Relaxed structures: C8H6CrO4

In C8H6CrO4, every O atom was replaced by S, Se or Te. Each began in the structure of C8H6CrO4, and the atoms and the lattice relaxed within its symmetry.

C8H6CrO4 (P-1), relaxed in r2SCAN+rVV10 (our DFT code):
{"group": "P-1", "cell": {"a": 6.265, "b": 6.576, "c": 10.792, "alpha": 83.03, "beta": 81.32, "gamma": 71.03}, "sites": [["C", "2i", 0.1167, 0.6086, 0.3456], ["C", "2i", 0.1286, 0.1633, 0.3136], ["C", "2i", 0.184, 0.1881, 0.1848], ["C", "2i", 0.2216, 0.595, 0.1217], ["C", "2i", 0.4078, 0.9283, 0.7957], ["C", "2i", 0.4162, 0.1443, 0.1299], ["C", "2i", 0.4333, 0.4781, 0.7808], ["C", "2i", 0.4505, 0.2992, 0.4096], ["Cr", "2i", 0.3362, 0.4023, 0.255], ["H", "2i", 0.0472, 0.7753, 0.6464], ["H", "2i", 0.0525, 0.2643, 0.1244], ["H", "2i", 0.2373, 0.9364, 0.8375], ["H", "2i", 0.2388, 0.043, 0.3728], ["H", "2i", 0.4199, 0.0293, 0.7099], ["H", "2i", 0.4493, 0.1894, 0.0307], ["O", "2i", 0.0243, 0.2642, 0.5983], ["O", "2i", 0.1522, 0.7328, 0.047], ["O", "2i", 0.2835, 0.409, 0.8083], ["O", "2i", 0.4769, 0.7502, 0.4956]]}

C8H6CrO4 (P-1), relaxed in rVV10 (our DFT code):
{"group": "P-1", "cell": {"a": 6.319, "b": 6.653, "c": 10.852, "alpha": 82.55, "beta": 81.26, "gamma": 70.28}, "sites": [["C", "2i", 0.1156, 0.6131, 0.3461], ["C", "2i", 0.1282, 0.1608, 0.3142], ["C", "2i", 0.1841, 0.1875, 0.1857], ["C", "2i", 0.2161, 0.5979, 0.1199], ["C", "2i", 0.4042, 0.9316, 0.7986], ["C", "2i", 0.4157, 0.1435, 0.1296], ["C", "2i", 0.4347, 0.4758, 0.7818], ["C", "2i", 0.4518, 0.2973, 0.411], ["Cr", "2i", 0.3353, 0.4044, 0.255], ["H", "2i", 0.0478, 0.7777, 0.6461], ["H", "2i", 0.0516, 0.2642, 0.1253], ["H", "2i", 0.2353, 0.9395, 0.8425], ["H", "2i", 0.2401, 0.0424, 0.3743], ["H", "2i", 0.4122, 0.0306, 0.7114], ["H", "2i", 0.4453, 0.1896, 0.0302], ["O", "2i", 0.0251, 0.2577, 0.5979], ["O", "2i", 0.1436, 0.7361, 0.0446], ["O", "2i", 0.2859, 0.4062, 0.8103], ["O", "2i", 0.4758, 0.7524, 0.4935]]}

C8H6CrO4 (P-1), relaxed in LDA (CP2K):
{"group": "P-1", "cell": {"a": 6.119, "b": 6.448, "c": 10.491, "alpha": 82.47, "beta": 81.75, "gamma": 71.48}, "sites": [["C", "2i", 0.1185, 0.6003, 0.3443], ["C", "2i", 0.1269, 0.1612, 0.3153], ["C", "2i", 0.1795, 0.1865, 0.1823], ["C", "2i", 0.2215, 0.5969, 0.1219], ["C", "2i", 0.4086, 0.9313, 0.7921], ["C", "2i", 0.4149, 0.1416, 0.1277], ["C", "2i", 0.432, 0.4829, 0.784], ["C", "2i", 0.452, 0.2968, 0.4106], ["Cr", "2i", 0.3367, 0.3959, 0.254], ["H", "2i", 0.0433, 0.2632, 0.119], ["H", "2i", 0.0525, 0.7754, 0.6425], ["H", "2i", 0.2319, 0.9394, 0.8332], ["H", "2i", 0.2385, 0.0324, 0.376], ["H", "2i", 0.422, 0.0404, 0.7047], ["H", "2i", 0.4519, 0.1865, 0.0248], ["O", "2i", 0.0243, 0.2689, 0.5986], ["O", "2i", 0.1507, 0.7435, 0.046], ["O", "2i", 0.2802, 0.4078, 0.8134], ["O", "2i", 0.4734, 0.7509, 0.4904]]}

C8H6CrS4 (P-1), relaxed in rVV10 (our DFT code):
{"group": "P-1", "cell": {"a": 6.971, "b": 7.331, "c": 11.781, "alpha": 84.57, "beta": 81.86, "gamma": 69.04}, "sites": [["C", "2i", 0.1376, 0.5833, 0.3363], ["C", "2i", 0.1382, 0.1722, 0.2921], ["C", "2i", 0.1938, 0.1987, 0.1759], ["C", "2i", 0.2269, 0.5827, 0.135], ["C", "2i", 0.4065, 0.1535, 0.1264], ["C", "2i", 0.4316, 0.9237, 0.8067], ["C", "2i", 0.4541, 0.2937, 0.3867], ["C", "2i", 0.4646, 0.4998, 0.7812], ["Cr", "2i", 0.333, 0.3916, 0.2488], ["H", "2i", 0.0235, 0.7682, 0.6724], ["H", "2i", 0.074, 0.2752, 0.1205], ["H", "2i", 0.2424, 0.0672, 0.3472], ["H", "2i", 0.2752, 0.9348, 0.8424], ["H", "2i", 0.4363, 0.1987, 0.0367], ["H", "2i", 0.4439, 0.0094, 0.7274], ["S", "2i", 0.0301, 0.2482, 0.5945], ["S", "2i", 0.1417, 0.7715, 0.0554], ["S", "2i", 0.2928, 0.4061, 0.8109], ["S", "2i", 0.4384, 0.7599, 0.5011]]}

C8H6CrS4 (P-1), relaxed in LDA (CP2K):
{"group": "P-1", "cell": {"a": 6.71, "b": 7.125, "c": 11.281, "alpha": 83.51, "beta": 81.57, "gamma": 69.64}, "sites": [["C", "2i", 0.125, 0.1851, 0.2941], ["C", "2i", 0.1293, 0.5697, 0.3344], ["C", "2i", 0.1887, 0.2002, 0.1719], ["C", "2i", 0.2329, 0.5887, 0.1369], ["C", "2i", 0.4095, 0.1475, 0.1284], ["C", "2i", 0.44, 0.9273, 0.7895], ["C", "2i", 0.4628, 0.5048, 0.7922], ["C", "2i", 0.4665, 0.2925, 0.3831], ["Cr", "2i", 0.3328, 0.3821, 0.2466], ["H", "2i", 0.0435, 0.7485, 0.6719], ["H", "2i", 0.0703, 0.276, 0.1095], ["H", "2i", 0.2233, 0.0714, 0.3544], ["H", "2i", 0.2722, 0.9444, 0.8187], ["H", "2i", 0.4572, 0.1852, 0.0344], ["H", "2i", 0.4656, 0.0249, 0.7113], ["S", "2i", 0.0468, 0.2621, 0.5959], ["S", "2i", 0.1518, 0.7885, 0.0572], ["S", "2i", 0.2892, 0.4031, 0.8259], ["S", "2i", 0.4111, 0.76, 0.5042]]}

C8H6CrSe4 (P-1), relaxed in rVV10 (our DFT code):
{"group": "P-1", "cell": {"a": 7.156, "b": 7.511, "c": 12.136, "alpha": 84.02, "beta": 81.39, "gamma": 69.57}, "sites": [["C", "2i", 0.1343, 0.1727, 0.2919], ["C", "2i", 0.1423, 0.5715, 0.3315], ["C", "2i", 0.1903, 0.1974, 0.1788], ["C", "2i", 0.2308, 0.5729, 0.1371], ["C", "2i", 0.3975, 0.152, 0.1303], ["C", "2i", 0.4456, 0.925, 0.8052], ["C", "2i", 0.4522, 0.2907, 0.3796], ["C", "2i", 0.4738, 0.5066, 0.7832], ["Cr", "2i", 0.3301, 0.3857, 0.2475], ["H", "2i", 0.0229, 0.7682, 0.6738], ["H", "2i", 0.0751, 0.2724, 0.1247], ["H", "2i", 0.2344, 0.0726, 0.3466], ["H", "2i", 0.2928, 0.9367, 0.8403], ["H", "2i", 0.4277, 0.1962, 0.0428], ["H", "2i", 0.4603, 0.0063, 0.727], ["Se", "2i", 0.0367, 0.2479, 0.5965], ["Se", "2i", 0.1441, 0.7773, 0.0531], ["Se", "2i", 0.2909, 0.4038, 0.8144], ["Se", "2i", 0.426, 0.7607, 0.5039]]}

C8H6CrSe4 (P-1), relaxed in LDA (CP2K):
{"group": "P-1", "cell": {"a": 6.898, "b": 7.28, "c": 11.591, "alpha": 82.99, "beta": 81.56, "gamma": 70.54}, "sites": [["C", "2i", 0.1181, 0.1975, 0.2911], ["C", "2i", 0.1298, 0.5592, 0.3298], ["C", "2i", 0.1895, 0.204, 0.1727], ["C", "2i", 0.2467, 0.5883, 0.1404], ["C", "2i", 0.405, 0.1486, 0.1365], ["C", "2i", 0.4582, 0.9223, 0.7778], ["C", "2i", 0.4713, 0.2921, 0.3732], ["C", "2i", 0.4767, 0.5005, 0.8009], ["Cr", "2i", 0.3304, 0.3816, 0.2454], ["H", "2i", 0.0462, 0.7347, 0.6806], ["H", "2i", 0.0815, 0.2763, 0.1081], ["H", "2i", 0.2056, 0.0894, 0.3541], ["H", "2i", 0.2937, 0.9416, 0.8022], ["H", "2i", 0.4611, 0.1797, 0.0452], ["H", "2i", 0.4913, 0.0184, 0.703], ["Se", "2i", 0.0614, 0.2647, 0.5995], ["Se", "2i", 0.1606, 0.8018, 0.0547], ["Se", "2i", 0.2886, 0.3937, 0.838], ["Se", "2i", 0.3865, 0.7626, 0.5117]]}
